Relaxed structures: CrMnAl

In CrMnAl, one Cr atom in 9 was replaced by V, Fe or Nb. All runs used one cell of 27 atoms, in which the atoms and the lattice relaxed.

CrMnAl (I4mm), relaxed in r2SCAN+rVV10:
{"group": "I4mm", "cell": {"a": 2.838, "c": 8.719}, "sites": [["Al", "2a", 0, 0, 0.6838], ["Cr", "2a", 0, 0, 0.9991], ["Mn", "2a", 0, 0, 0.3616]]}

CrMnAl (I4mm), relaxed in HSE03:
{"group": "I4mm", "cell": {"a": 2.829, "c": 8.715}, "sites": [["Al", "2a", 0, 0, 0.6841], ["Cr", "2a", 0, 0, 0.9977], ["Mn", "2a", 0, 0, 0.3628]]}

CrMnAl (I4mm), relaxed in HSE06:
{"group": "I4mm", "cell": {"a": 2.827, "c": 8.711}, "sites": [["Al", "2a", 0, 0, 0.6842], ["Cr", "2a", 0, 0, 0.9977], ["Mn", "2a", 0, 0, 0.3628]]}

V substituting for Cr in CrMnAl (I4mm), 1 in 9, relaxed in r2SCAN:
{"group": "I4mm", "cell": {"a": 8.564, "c": 8.736}, "sites": [["Al", "2a", 0, 0, 0.6838], ["Al", "8c", 0.1684, 0.1684, 0.1847], ["Al", "8d", 0, 0.3328, 0.6839], ["Cr", "8c", 0.166, 0.166, 0.4989], ["Cr", "8d", 0, 0.3344, 0.9986], ["Mn", "2a", 0, 0, 0.3617], ["Mn", "8c", 0.1675, 0.1675, 0.8617], ["Mn", "8d", 0, 0.3335, 0.3621], ["V", "2a", 0, 0, 0.9969]]}

V substituting for Cr in CrMnAl (I4mm), 1 in 9, relaxed in PBEsol:
{"group": "I4mm", "cell": {"a": 8.535, "c": 8.707}, "sites": [["Al", "2a", 0, 0, 0.6835], ["Al", "8c", 0.1681, 0.1681, 0.1844], ["Al", "8d", 0, 0.3328, 0.6837], ["Cr", "8c", 0.1661, 0.1661, 0.4993], ["Cr", "8d", 0, 0.3345, 0.999], ["Mn", "2a", 0, 0, 0.3616], ["Mn", "8c", 0.1675, 0.1675, 0.8615], ["Mn", "8d", 0, 0.3335, 0.3618], ["V", "2a", 0, 0, 0.9971]]}

V substituting for Cr in CrMnAl (I4mm), 1 in 9, relaxed in r2SCAN+rVV10:
{"group": "I4mm", "cell": {"a": 8.547, "c": 8.717}, "sites": [["Al", "2a", 0, 0, 0.6838], ["Al", "8c", 0.1684, 0.1684, 0.1847], ["Al", "8d", 0, 0.3328, 0.6839], ["Cr", "8c", 0.166, 0.166, 0.499], ["Cr", "8d", 0, 0.3344, 0.9987], ["Mn", "2a", 0, 0, 0.3616], ["Mn", "8c", 0.1675, 0.1675, 0.8616], ["Mn", "8d", 0, 0.3335, 0.362], ["V", "2a", 0, 0, 0.9971]]}

V substituting for Cr in CrMnAl (I4mm), 1 in 9, relaxed in HSE03:
{"group": "I4mm", "cell": {"a": 8.516, "c": 8.729}, "sites": [["Al", "2a", 0, 0, 0.6844], ["Al", "8c", 0.1688, 0.1688, 0.185], ["Al", "8d", 0, 0.3329, 0.6841], ["Cr", "8c", 0.1654, 0.1654, 0.4977], ["Cr", "8d", 0, 0.3341, 0.9971], ["Mn", "2a", 0, 0, 0.3627], ["Mn", "8c", 0.1672, 0.1672, 0.8624], ["Mn", "8d", 0, 0.3333, 0.3633], ["V", "2a", 0, 0, 0.9954]]}

V substituting for Cr in CrMnAl (I4mm), 1 in 9, relaxed in HSE06:
{"group": "I4mm", "cell": {"a": 8.509, "c": 8.724}, "sites": [["Al", "2a", 0, 0, 0.6845], ["Al", "8c", 0.1689, 0.1689, 0.185], ["Al", "8d", 0, 0.3329, 0.6841], ["Cr", "8c", 0.1653, 0.1653, 0.4978], ["Cr", "8d", 0, 0.3341, 0.997], ["Mn", "2a", 0, 0, 0.3626], ["Mn", "8c", 0.1671, 0.1671, 0.8625], ["Mn", "8d", 0, 0.3333, 0.3633], ["V", "2a", 0, 0, 0.9953]]}

Fe substituting for Cr in CrMnAl (I4mm), 1 in 9, relaxed in r2SCAN:
{"group": "I4mm", "cell": {"a": 8.495, "c": 8.747}, "sites": [["Al", "2a", 0, 0, 0.6852], ["Al", "8c", 0.1654, 0.1654, 0.1833], ["Al", "8d", 0, 0.3335, 0.6834], ["Cr", "8c", 0.1674, 0.1674, 0.4989], ["Cr", "8d", 0, 0.3313, 0.9985], ["Fe", "2a", 0, 0, 0.0105], ["Mn", "2a", 0, 0, 0.3619], ["Mn", "8c", 0.167, 0.167, 0.8604], ["Mn", "8d", 0, 0.3333, 0.3614]]}

Fe substituting for Cr in CrMnAl (I4mm), 1 in 9, relaxed in PBEsol:
{"group": "I4mm", "cell": {"a": 8.462, "c": 8.738}, "sites": [["Al", "2a", 0, 0, 0.6845], ["Al", "8c", 0.1655, 0.1655, 0.1834], ["Al", "8d", 0, 0.3337, 0.6832], ["Cr", "8c", 0.1675, 0.1675, 0.4992], ["Cr", "8d", 0, 0.3313, 0.999], ["Fe", "2a", 0, 0, 0.0105], ["Mn", "2a", 0, 0, 0.362], ["Mn", "8c", "1/6", "1/6", 0.86], ["Mn", "8d", 0, 0.3334, 0.3613]]}

Fe substituting for Cr in CrMnAl (I4mm), 1 in 9, relaxed in r2SCAN+rVV10:
{"group": "I4mm", "cell": {"a": 8.478, "c": 8.729}, "sites": [["Al", "2a", 0, 0, 0.6852], ["Al", "8c", 0.1654, 0.1654, 0.1833], ["Al", "8d", 0, 0.3336, 0.6834], ["Cr", "8c", 0.1674, 0.1674, 0.499], ["Cr", "8d", 0, 0.3313, 0.9987], ["Fe", "2a", 0, 0, 0.0105], ["Mn", "2a", 0, 0, 0.3618], ["Mn", "8c", 0.1669, 0.1669, 0.8603], ["Mn", "8d", 0, 0.3333, 0.3613]]}

Fe substituting for Cr in CrMnAl (I4mm), 1 in 9, relaxed in HSE03:
{"group": "I4mm", "cell": {"a": 8.47, "c": 8.695}, "sites": [["Al", "2a", 0, 0, 0.6867], ["Al", "8c", 0.1649, 0.1649, 0.1833], ["Al", "8d", 0, 0.3331, 0.6839], ["Cr", "8c", 0.1675, 0.1675, 0.4971], ["Cr", "8d", 0, 0.3314, 0.9967], ["Fe", "2a", 0, 0, 0.0111], ["Mn", "2a", 0, 0, 0.3629], ["Mn", "8c", 0.1683, 0.1683, 0.8618], ["Mn", "8d", 0, 0.3334, 0.3623]]}

Fe substituting for Cr in CrMnAl (I4mm), 1 in 9, relaxed in HSE06:
{"group": "I4mm", "cell": {"a": 8.463, "c": 8.689}, "sites": [["Al", "2a", 0, 0, 0.6868], ["Al", "8c", 0.1649, 0.1649, 0.1833], ["Al", "8d", 0, 0.3329, 0.684], ["Cr", "8c", 0.1675, 0.1675, 0.497], ["Cr", "8d", 0, 0.3315, 0.9967], ["Fe", "2a", 0, 0, 0.0112], ["Mn", "2a", 0, 0, 0.3628], ["Mn", "8c", 0.1684, 0.1684, 0.8618], ["Mn", "8d", 0, 0.3335, 0.3623]]}

Nb substituting for Cr in CrMnAl (I4mm), 1 in 9, relaxed in r2SCAN:
{"group": "I4mm", "cell": {"a": 8.618, "c": 8.792}, "sites": [["Al", "2a", 0, 0, 0.6819], ["Al", "8c", 0.1718, 0.1718, 0.1875], ["Al", "8d", 0, 0.3325, 0.6835], ["Cr", "8c", 0.1657, 0.1657, 0.498], ["Cr", "8d", 0, 0.3365, 0.998], ["Mn", "2a", 0, 0, 0.3632], ["Mn", "8c", 0.1702, 0.1702, 0.8592], ["Mn", "8d", 0, 0.334, 0.3622], ["Nb", "2a", 0, 0, 0.0029]]}

Nb substituting for Cr in CrMnAl (I4mm), 1 in 9, relaxed in PBEsol:
{"group": "I4mm", "cell": {"a": 8.586, "c": 8.764}, "sites": [["Al", "2a", 0, 0, 0.6815], ["Al", "8c", 0.1712, 0.1712, 0.1873], ["Al", "8d", 0, 0.3327, 0.6834], ["Cr", "8c", 0.1659, 0.1659, 0.4985], ["Cr", "8d", 0, 0.3365, 0.9984], ["Mn", "2a", 0, 0, 0.3634], ["Mn", "8c", 0.1703, 0.1703, 0.8589], ["Mn", "8d", 0, 0.3341, 0.362], ["Nb", "2a", 0, 0, 0.0025]]}

Nb substituting for Cr in CrMnAl (I4mm), 1 in 9, relaxed in r2SCAN+rVV10:
{"group": "I4mm", "cell": {"a": 8.6, "c": 8.772}, "sites": [["Al", "2a", 0, 0, 0.6819], ["Al", "8c", 0.1718, 0.1718, 0.1874], ["Al", "8d", 0, 0.3325, 0.6835], ["Cr", "8c", 0.1657, 0.1657, 0.4981], ["Cr", "8d", 0, 0.3365, 0.9981], ["Mn", "2a", 0, 0, 0.3631], ["Mn", "8c", 0.1702, 0.1702, 0.8591], ["Mn", "8d", 0, 0.334, 0.3621], ["Nb", "2a", 0, 0, 0.0031]]}

Nb substituting for Cr in CrMnAl (I4mm), 1 in 9, relaxed in HSE03:
{"group": "I4mm", "cell": {"a": 8.573, "c": 8.781}, "sites": [["Al", "2a", 0, 0, 0.6829], ["Al", "8c", 0.1727, 0.1727, 0.1878], ["Al", "8d", 0, 0.3326, 0.6837], ["Cr", "8c", 0.1648, 0.1648, 0.4969], ["Cr", "8d", 0, 0.336, 0.9962], ["Mn", "2a", 0, 0, 0.3638], ["Mn", "8c", 0.17, 0.17, 0.8599], ["Mn", "8d", 0, 0.3337, 0.3634], ["Nb", "2a", 0, 0, 0.0026]]}

Nb substituting for Cr in CrMnAl (I4mm), 1 in 9, relaxed in HSE06:
{"group": "I4mm", "cell": {"a": 8.567, "c": 8.775}, "sites": [["Al", "2a", 0, 0, 0.683], ["Al", "8c", 0.1728, 0.1728, 0.1879], ["Al", "8d", 0, 0.3325, 0.6837], ["Cr", "8c", 0.1646, 0.1646, 0.497], ["Cr", "8d", 0, 0.3359, 0.9961], ["Mn", "2a", 0, 0, 0.3637], ["Mn", "8c", 0.1699, 0.1699, 0.86], ["Mn", "8d", 0, 0.3338, 0.3634], ["Nb", "2a", 0, 0, 0.0027]]}
